Relaxed structures: Cd2SnO4

In Cd2SnO4, every Cd atom was replaced by Mg or Zn. Each began in the structure of Cd2SnO4, and the atoms and the lattice relaxed within its symmetry.

Mg2SnO4 (Pbam), relaxed in PBEsol (VASP):
{"group": "Pbam", "cell": {"a": 5.168, "b": 9.826, "c": 3.076}, "sites": [["Mg", "4h", 0.0209, 0.2881, 0.5], ["O", "4g", 0.2175, 0.8228, 0], ["O", "4h", 0.2115, 0.0884, 0.5], ["Sn", "2a", 0, 0, 0]]}

Zn2SnO4 (Pbam), relaxed in PBEsol (VASP):
{"group": "Pbam", "cell": {"a": 5.187, "b": 9.576, "c": 3.272}, "sites": [["O", "4g", 0.1899, 0.3741, 0], ["O", "4h", 0.1468, 0.1201, 0.5], ["Sn", "2a", 0, 0, 0], ["Zn", "4h", 0.0143, 0.3251, 0.5]]}

Zn2SnO4 (Pbam), held on the lattice of Cd2SnO4, relaxed in PBEsol (VASP):
{"group": "Pbam", "cell": {"a": 5.589, "b": 9.953, "c": 3.207}, "sites": [["O", "4g", 0, 0.787, 0], ["O", "4h", 0.2435, 0.5, 0.5], ["Sn", "2a", 0, 0, 0], ["Zn", "4h", 0.0002, 0.3296, 0.5]]}
